Relaxed structures: La3IrAu

One point defect at a time was put into La3IrAu: Ir-on-La antisite (4-fold site); Ir vacancy; H interstitial. The perfect cell has 30 atoms. Its lattice was held, and the atoms relaxed.

La3IrAu (Cmcm), relaxed in PBEsol:
{"group": "Cmcm", "cell": {"a": 4.165, "b": 13.067, "c": 10.647}, "sites": [["Au", "4c", 0, 0.25, 0.75], ["Ir", "4a", 0, 0, 0], ["La", "4c", 0, 0.0785, 0.25], ["La", "8f", 0, 0.3606, 0.0595]]}

A neutral Ir-on-La antisite (4-fold site) in La3IrAu (Cmcm), 30-atom cell, relaxed in r2SCAN:
{"group": "Amm2", "cell": {"a": 10.765, "b": 12.61, "c": 13.433}, "sites": [["Au", "2a", 0, 0, 0.0625], ["Au", "2b", 0.5, 0, 0.5629], ["Au", "4d", 0, 0.1884, 0.5882], ["Au", "4e", 0.5, 0.1474, 0.0951], ["Ir", "2a", 0, 0, 0.4922], ["Ir", "4c", 0.1821, 0, 0.3515], ["Ir", "8f", 0.2507, 0.1712, 0.8245], ["La", "2b", 0.5, 0, 0.2765], ["La", "4c", 0.1794, 0, 0.6872], ["La", "4c", 0.3045, 0, 0.9571], ["La", "4d", 0, 0.1722, 0.9031], ["La", "4e", 0.5, 0.1665, 0.7392], ["La", "8f", 0.1908, 0.1539, 0.1975], ["La", "8f", 0.2881, 0.1585, 0.4687]]}

A neutral Ir-on-La antisite (4-fold site) in La3IrAu (Cmcm), 30-atom cell, relaxed in PBEsol:
{"group": "Amm2", "cell": {"a": 10.647, "b": 12.495, "c": 13.067}, "sites": [["Au", "2a", 0, 0, 0.0589], ["Au", "2b", 0.5, 0, 0.5609], ["Au", "4d", 0, 0.1946, 0.5934], ["Au", "4e", 0.5, 0.1423, 0.0951], ["Ir", "2a", 0, 0, 0.4978], ["Ir", "4c", 0.1928, 0, 0.3594], ["Ir", "8f", 0.2506, 0.1711, 0.8194], ["La", "2b", 0.5, 0, 0.2877], ["La", "4c", 0.1769, 0, 0.6772], ["La", "4c", 0.3049, 0, 0.9543], ["La", "4d", 0, 0.1745, 0.8981], ["La", "4e", 0.5, 0.1677, 0.738], ["La", "8f", 0.1931, 0.1486, 0.198], ["La", "8f", 0.292, 0.168, 0.4735]]}

A neutral Ir vacancy in La3IrAu (Cmcm), 30-atom cell, relaxed in r2SCAN:
{"group": "C2/m", "cell": {"a": 13.433, "b": 12.61, "c": 10.765, "beta": 90.0}, "sites": [["Au", "4i", 0.2453, 0, 0.7557], ["Au", "8j", 0.2487, 0.1647, 0.2442], ["Ir", "2c", 0, 0, 0.5], ["Ir", "4g", 0, 0.3274, 0], ["Ir", "4h", 0, 0.3341, 0.5], ["La", "4i", 0.0773, 0, 0.249], ["La", "4i", 0.1341, 0.5, 0.9394], ["La", "4i", 0.138, 0.5, 0.5623], ["La", "8j", 0.0825, 0.3319, 0.2508], ["La", "8j", 0.1346, 0.166, 0.5668], ["La", "8j", 0.1389, 0.1683, 0.9367]]}

A neutral Ir vacancy in La3IrAu (Cmcm), 30-atom cell, relaxed in PBEsol:
{"group": "C2/m", "cell": {"a": 13.067, "b": 12.495, "c": 10.647, "beta": 90.0}, "sites": [["Au", "4i", 0.2445, 0, 0.7553], ["Au", "8j", 0.2488, 0.165, 0.2478], ["Ir", "2c", 0, 0, 0.5], ["Ir", "4g", 0, 0.3287, 0], ["Ir", "4h", 0, 0.3343, 0.5], ["La", "4i", 0.0744, 0, 0.2465], ["La", "4i", 0.1378, 0.5, 0.9401], ["La", "4i", 0.1408, 0.5, 0.5622], ["La", "8j", 0.0796, 0.3325, 0.2502], ["La", "8j", 0.1375, 0.166, 0.5643], ["La", "8j", 0.1415, 0.1682, 0.9372]]}

A neutral H interstitial in La3IrAu (Cmcm), 30-atom cell, relaxed in r2SCAN:
{"group": "Amm2", "cell": {"a": 10.765, "b": 12.61, "c": 13.433}, "sites": [["Au", "2a", 0, 0, 0.0845], ["Au", "2b", 0.5, 0, 0.5802], ["Au", "4d", 0, 0.1697, 0.5799], ["Au", "4e", 0.5, 0.1669, 0.0842], ["H", "2a", 0, 0, 0.8063], ["Ir", "4c", 0.2495, 0, 0.3328], ["Ir", "8f", 0.2539, 0.1674, 0.8343], ["La", "2a", 0, 0, 0.4146], ["La", "2b", 0.5, 0, 0.253], ["La", "4c", 0.1816, 0, 0.703], ["La", "4c", 0.3144, 0, 0.971], ["La", "4d", 0, 0.16, 0.9098], ["La", "4e", 0.5, 0.165, 0.7493], ["La", "8f", 0.1893, 0.1671, 0.1968], ["La", "8f", 0.3081, 0.1662, 0.4706]]}

A neutral H interstitial in La3IrAu (Cmcm), 30-atom cell, relaxed in PBEsol:
{"group": "Amm2", "cell": {"a": 10.647, "b": 12.495, "c": 13.067}, "sites": [["Au", "2a", 0, 0, 0.087], ["Au", "2b", 0.5, 0, 0.58], ["Au", "4d", 0, 0.1686, 0.5803], ["Au", "4e", 0.5, 0.168, 0.0834], ["H", "2a", 0, 0, 0.8058], ["Ir", "4c", 0.2494, 0, 0.3315], ["Ir", "8f", 0.2532, 0.1674, 0.8349], ["La", "2a", 0, 0, 0.4105], ["La", "2b", 0.5, 0, 0.255], ["La", "4c", 0.1812, 0, 0.6999], ["La", "4c", 0.3142, 0, 0.9742], ["La", "4d", 0, 0.1605, 0.9083], ["La", "4e", 0.5, 0.1648, 0.7532], ["La", "8f", 0.1897, 0.1683, 0.1938], ["La", "8f", 0.3085, 0.1654, 0.4727]]}
